Crystal record: EuPdSn (Pnma)

The starting structure is Materials Project mp-22031.

Method
VASP relaxed the atoms and the lattice in PBE+U, with PBE PAW potentials (Pd, Sn_d, Eu), a 520 eV cutoff, Gaussian smearing of 0.1 eV, U = 6 eV on Eu f and 4×6×3 k-points along the computed cell's own vectors. The spins are collinear and spin–orbit coupling is left out, so no moment has an orbital part. An atom's moment is the part within a sphere round it, so the atoms' moments needn't add up to the cell's. In a test, a search of spin orders like the one below ended with antiparallel spins for three in four known antiferromagnets, and with parallel ones for seven in eight ferromagnets.

Computing times, on virtual CPUs of a shared Intel Xeon server
Method | k-points | Work | Runs | Total CPU time
PBE+U (VASP) | 4×6×3 | 1 cell of 12 atoms, relaxed | 9 | 39 h
A total includes any relaxation, mostly from another method's geometry, and further runs for band edges, spin states, other properties or references, whose cells and meshes can differ.

The PBE+U formation energy is against the pure elements, each relaxed by the same method, and has no fitted corrections. In a test on known compounds, such values lay typically 0.05 eV per atom from measured enthalpies, and over 0.18 in one case of ten. It doesn't show whether the crystal is stable against other compounds.

Structure
The crystal is orthorhombic (Pnma). Its 12-atom cell in fractional coordinates:
a, b, c = 7.65, 4.77, 8.13 Å; α, β, γ = 90°, 90°, 90°
Pd 0.204 0.75 0.6073
Pd 0.296 0.25 0.1073
Pd 0.704 0.75 0.8927
Pd 0.796 0.25 0.3927
Sn 0.1623 0.25 0.4264
Sn 0.3377 0.75 0.9264
Sn 0.6623 0.25 0.0736
Sn 0.8377 0.75 0.5736
Eu 0.5236 0.25 0.6829
Eu 0.4764 0.75 0.3171
Eu 0.0236 0.25 0.8171
Eu 0.9764 0.75 0.1829

Spin moments in μB, in the same order of atoms:
PBE+U: −0.01 −0.01 −0.01 −0.01 0.00 0.00 0.00 0.00 6.74 6.74 6.74 6.74

Results
Property | Method and value
Net spin moment of the 12-atom cell | PBE+U gives 28.64 μB
Formation energy | PBE+U gives −0.765 eV/atom
Volume | PBE+U gives 24.72 Å³ per atom

In PBE+U the state given has parallel spins, and no gap or one of under 0.1 eV. Its spins started with sizes of 7 μB on Eu. The crystal was first relaxed from a start with parallel spins, and two other patterns of signs were then tried at that geometry. The first state is the one given. The nearest other had antiparallel spins that cancel, and lay 4 meV per atom of Eu above it. So small a difference leaves the true order open. The relaxation kept the symmetry of the atoms and their starting spins. Any distortions of under 0.02 Å were then averaged out.